Relaxed structures: LaTiIr2Ga

In LaTiIr2Ga, every Ir atom was replaced by Cu, Pt or Au. Each began in the structure of LaTiIr2Ga, and the atoms and the lattice relaxed within its symmetry.

LaTiIr2Ga (I-4m2), relaxed in optB86b-vdW (VASP):
{"group": "I-4m2", "cell": {"a": 4.074, "c": 11.578}, "sites": [["Ga", "2c", 0, 0.5, 0.25], ["Ir", "4e", 0, 0, 0.3852], ["La", "2a", 0, 0, 0], ["Ti", "2d", 0, 0.5, 0.75]]}

LaTiIr2Ga (I-4m2), relaxed in MS-PBEl (VASP):
{"group": "I-4m2", "cell": {"a": 4.091, "c": 11.467}, "sites": [["Ga", "2c", 0, 0.5, 0.25], ["Ir", "4e", 0, 0, 0.3861], ["La", "2a", 0, 0, 0], ["Ti", "2d", 0, 0.5, 0.75]]}

LaTiIr2Ga (I-4m2), relaxed in r2SCAN+SOC (our DFT code):
{"group": "I-4m2", "cell": {"a": 4.107, "c": 11.446}, "sites": [["Ga", "2c", 0, 0.5, 0.25], ["Ir", "4e", 0, 0, 0.3851], ["La", "2a", 0, 0, 0], ["Ti", "2d", 0, 0.5, 0.75]]}

LaTiIr2Ga (I-4m2), relaxed in HSE06 (our DFT code):
{"group": "I-4m2", "cell": {"a": 4.066, "c": 11.612}, "sites": [["Ga", "2c", 0, 0.5, 0.25], ["Ir", "4e", 0, 0, 0.3842], ["La", "2a", 0, 0, 0], ["Ti", "2d", 0, 0.5, 0.75]]}

LaTiIr2Ga (I-4m2), relaxed in HISS (our DFT code):
{"group": "I-4m2", "cell": {"a": 4.056, "c": 11.601}, "sites": [["Ga", "2c", 0, 0.5, 0.25], ["Ir", "4e", 0, 0, 0.3839], ["La", "2a", 0, 0, 0], ["Ti", "2d", 0, 0.5, 0.75]]}

LaTiIr2Ga (I-4m2), relaxed in vdW-DF-cx (SIESTA):
{"group": "I-4m2", "cell": {"a": 4.069, "c": 11.512}, "sites": [["Ga", "2c", 0, 0.5, 0.25], ["Ir", "4e", 0, 0, 0.386], ["La", "2a", 0, 0, 0], ["Ti", "2d", 0, 0.5, 0.75]]}

LaTiCu2Ga (I-4m2), relaxed in PBEsol (our DFT code):
{"group": "I-4m2", "cell": {"a": 4.033, "c": 11.065}, "sites": [["Cu", "4e", 0, 0, 0.3895], ["Ga", "2c", 0, 0.5, 0.25], ["La", "2a", 0, 0, 0], ["Ti", "2d", 0, 0.5, 0.75]]}

LaTiCu2Ga (I-4m2), relaxed in optB86b-vdW (VASP):
{"group": "I-4m2", "cell": {"a": 4.043, "c": 11.275}, "sites": [["Cu", "4e", 0, 0, 0.3902], ["Ga", "2c", 0, 0.5, 0.25], ["La", "2a", 0, 0, 0], ["Ti", "2d", 0, 0.5, 0.75]]}

LaTiCu2Ga (I-4m2), relaxed in MS-PBEl (VASP):
{"group": "I-4m2", "cell": {"a": 4.044, "c": 11.334}, "sites": [["Cu", "4e", 0, 0, 0.3908], ["Ga", "2c", 0, 0.5, 0.25], ["La", "2a", 0, 0, 0], ["Ti", "2d", 0, 0.5, 0.75]]}

LaTiCu2Ga (I-4m2), relaxed in r2SCAN+SOC (our DFT code):
{"group": "I-4m2", "cell": {"a": 4.056, "c": 11.281}, "sites": [["Cu", "4e", 0, 0, 0.3893], ["Ga", "2c", 0, 0.5, 0.25], ["La", "2a", 0, 0, 0], ["Ti", "2d", 0, 0.5, 0.75]]}

LaTiCu2Ga (I-4m2), relaxed in HSE06 (our DFT code):
{"group": "I-4m2", "cell": {"a": 4.004, "c": 11.82}, "sites": [["Cu", "4e", 0, 0, 0.391], ["Ga", "2c", 0, 0.5, 0.25], ["La", "2a", 0, 0, 0], ["Ti", "2d", 0, 0.5, 0.75]]}

LaTiCu2Ga (I-4m2), relaxed in HISS (our DFT code) (doubtful: it relaxed to a cell whose proportions differ from the given one's by over 8%):
{"group": "I-4m2", "cell": {"a": 3.979, "c": 11.972}, "sites": [["Cu", "4e", 0, 0, 0.3913], ["Ga", "2c", 0, 0.5, 0.25], ["La", "2a", 0, 0, 0], ["Ti", "2d", 0, 0.5, 0.75]]}

LaTiCu2Ga (I-4m2), relaxed in vdW-DF-cx (SIESTA):
{"group": "I-4m2", "cell": {"a": 4.046, "c": 11.117}, "sites": [["Cu", "4e", 0, 0, 0.3904], ["Ga", "2c", 0, 0.5, 0.25], ["La", "2a", 0, 0, 0], ["Ti", "2d", 0, 0.5, 0.75]]}

LaTiPt2Ga (I-4m2), relaxed in PBEsol (our DFT code):
{"group": "I-4m2", "cell": {"a": 4.083, "c": 11.676}, "sites": [["Ga", "2c", 0, 0.5, 0.25], ["La", "2a", 0, 0, 0], ["Pt", "4e", 0, 0, 0.3859], ["Ti", "2d", 0, 0.5, 0.75]]}

LaTiPt2Ga (I-4m2), relaxed in optB86b-vdW (VASP):
{"group": "I-4m2", "cell": {"a": 4.094, "c": 11.825}, "sites": [["Ga", "2c", 0, 0.5, 0.25], ["La", "2a", 0, 0, 0], ["Pt", "4e", 0, 0, 0.3861], ["Ti", "2d", 0, 0.5, 0.75]]}

LaTiPt2Ga (I-4m2), relaxed in MS-PBEl (VASP):
{"group": "I-4m2", "cell": {"a": 4.123, "c": 11.659}, "sites": [["Ga", "2c", 0, 0.5, 0.25], ["La", "2a", 0, 0, 0], ["Pt", "4e", 0, 0, 0.3858], ["Ti", "2d", 0, 0.5, 0.75]]}

LaTiPt2Ga (I-4m2), relaxed in r2SCAN+SOC (our DFT code):
{"group": "I-4m2", "cell": {"a": 4.136, "c": 11.641}, "sites": [["Ga", "2c", 0, 0.5, 0.25], ["La", "2a", 0, 0, 0], ["Pt", "4e", 0, 0, 0.3845], ["Ti", "2d", 0, 0.5, 0.75]]}

LaTiPt2Ga (I-4m2), relaxed in HSE06 (our DFT code):
{"group": "I-4m2", "cell": {"a": 4.122, "c": 11.72}, "sites": [["Ga", "2c", 0, 0.5, 0.25], ["La", "2a", 0, 0, 0], ["Pt", "4e", 0, 0, 0.3847], ["Ti", "2d", 0, 0.5, 0.75]]}

LaTiPt2Ga (I-4m2), relaxed in HISS (our DFT code):
{"group": "I-4m2", "cell": {"a": 4.119, "c": 11.68}, "sites": [["Ga", "2c", 0, 0.5, 0.25], ["La", "2a", 0, 0, 0], ["Pt", "4e", 0, 0, 0.3842], ["Ti", "2d", 0, 0.5, 0.75]]}

LaTiPt2Ga (I-4m2), relaxed in vdW-DF-cx (SIESTA):
{"group": "I-4m2", "cell": {"a": 4.089, "c": 11.772}, "sites": [["Ga", "2c", 0, 0.5, 0.25], ["La", "2a", 0, 0, 0], ["Pt", "4e", 0, 0, 0.3866], ["Ti", "2d", 0, 0.5, 0.75]]}

LaTiAu2Ga (I-4m2), relaxed in PBEsol (our DFT code):
{"group": "I-4m2", "cell": {"a": 4.145, "c": 12.069}, "sites": [["Au", "4e", 0, 0, 0.3867], ["Ga", "2c", 0, 0.5, 0.25], ["La", "2a", 0, 0, 0], ["Ti", "2d", 0, 0.5, 0.75]]}

LaTiAu2Ga (I-4m2), relaxed in optB86b-vdW (VASP):
{"group": "I-4m2", "cell": {"a": 4.14, "c": 12.328}, "sites": [["Au", "4e", 0, 0, 0.3877], ["Ga", "2c", 0, 0.5, 0.25], ["La", "2a", 0, 0, 0], ["Ti", "2d", 0, 0.5, 0.75]]}

LaTiAu2Ga (I-4m2), relaxed in MS-PBEl (VASP):
{"group": "I-4m2", "cell": {"a": 4.182, "c": 12.098}, "sites": [["Au", "4e", 0, 0, 0.3863], ["Ga", "2c", 0, 0.5, 0.25], ["La", "2a", 0, 0, 0], ["Ti", "2d", 0, 0.5, 0.75]]}

LaTiAu2Ga (I-4m2), relaxed in r2SCAN+SOC (our DFT code):
{"group": "I-4m2", "cell": {"a": 4.211, "c": 11.954}, "sites": [["Au", "4e", 0, 0, 0.3842], ["Ga", "2c", 0, 0.5, 0.25], ["La", "2a", 0, 0, 0], ["Ti", "2d", 0, 0.5, 0.75]]}

LaTiAu2Ga (I-4m2), relaxed in HSE06 (our DFT code):
{"group": "I-4m2", "cell": {"a": 4.149, "c": 12.398}, "sites": [["Au", "4e", 0, 0, 0.3868], ["Ga", "2c", 0, 0.5, 0.25], ["La", "2a", 0, 0, 0], ["Ti", "2d", 0, 0.5, 0.75]]}

LaTiAu2Ga (I-4m2), relaxed in HISS (our DFT code):
{"group": "I-4m2", "cell": {"a": 4.102, "c": 12.663}, "sites": [["Au", "4e", 0, 0, 0.3879], ["Ga", "2c", 0, 0.5, 0.25], ["La", "2a", 0, 0, 0], ["Ti", "2d", 0, 0.5, 0.75]]}

LaTiAu2Ga (I-4m2), relaxed in vdW-DF-cx (SIESTA):
{"group": "I-4m2", "cell": {"a": 4.126, "c": 12.332}, "sites": [["Au", "4e", 0, 0, 0.3885], ["Ga", "2c", 0, 0.5, 0.25], ["La", "2a", 0, 0, 0], ["Ti", "2d", 0, 0.5, 0.75]]}

LaTiCu2Ga (I-4m2), held on the lattice of LaTiIr2Ga, relaxed in r2SCAN (our DFT code):
{"group": "I-4m2", "cell": {"a": 4.09, "c": 11.543}, "sites": [["Cu", "4e", 0, 0, 0.389], ["Ga", "2c", 0, 0.5, 0.25], ["La", "2a", 0, 0, 0], ["Ti", "2d", 0, 0.5, 0.75]]}

LaTiCu2Ga (I-4m2), held on the lattice of LaTiIr2Ga, relaxed in PBEsol (our DFT code):
{"group": "I-4m2", "cell": {"a": 4.056, "c": 11.461}, "sites": [["Cu", "4e", 0, 0, 0.39], ["Ga", "2c", 0, 0.5, 0.25], ["La", "2a", 0, 0, 0], ["Ti", "2d", 0, 0.5, 0.75]]}

LaTiCu2Ga (I-4m2), held on the lattice of LaTiIr2Ga, relaxed in optB86b-vdW (VASP):
{"group": "I-4m2", "cell": {"a": 4.074, "c": 11.579}, "sites": [["Cu", "4e", 0, 0, 0.3903], ["Ga", "2c", 0, 0.5, 0.25], ["La", "2a", 0, 0, 0], ["Ti", "2d", 0, 0.5, 0.75]]}

LaTiCu2Ga (I-4m2), held on the lattice of LaTiIr2Ga, relaxed in MS-PBEl (VASP):
{"group": "I-4m2", "cell": {"a": 4.09, "c": 11.468}, "sites": [["Cu", "4e", 0, 0, 0.3901], ["Ga", "2c", 0, 0.5, 0.25], ["La", "2a", 0, 0, 0], ["Ti", "2d", 0, 0.5, 0.75]]}

LaTiCu2Ga (I-4m2), held on the lattice of LaTiIr2Ga, relaxed in r2SCAN+SOC (our DFT code):
{"group": "I-4m2", "cell": {"a": 4.107, "c": 11.446}, "sites": [["Cu", "4e", 0, 0, 0.3886], ["Ga", "2c", 0, 0.5, 0.25], ["La", "2a", 0, 0, 0], ["Ti", "2d", 0, 0.5, 0.75]]}

LaTiCu2Ga (I-4m2), held on the lattice of LaTiIr2Ga, relaxed in HSE06 (our DFT code):
{"group": "I-4m2", "cell": {"a": 4.066, "c": 11.608}, "sites": [["Cu", "4e", 0, 0, 0.3898], ["Ga", "2c", 0, 0.5, 0.25], ["La", "2a", 0, 0, 0], ["Ti", "2d", 0, 0.5, 0.75]]}

LaTiCu2Ga (I-4m2), held on the lattice of LaTiIr2Ga, relaxed in HISS (our DFT code):
{"group": "I-4m2", "cell": {"a": 4.056, "c": 11.596}, "sites": [["Cu", "4e", 0, 0, 0.3897], ["Ga", "2c", 0, 0.5, 0.25], ["La", "2a", 0, 0, 0], ["Ti", "2d", 0, 0.5, 0.75]]}

LaTiCu2Ga (I-4m2), held on the lattice of LaTiIr2Ga, relaxed in vdW-DF-cx (SIESTA):
{"group": "I-4m2", "cell": {"a": 4.069, "c": 11.51}, "sites": [["Cu", "4e", 0, 0, 0.3913], ["Ga", "2c", 0, 0.5, 0.25], ["La", "2a", 0, 0, 0], ["Ti", "2d", 0, 0.5, 0.75]]}
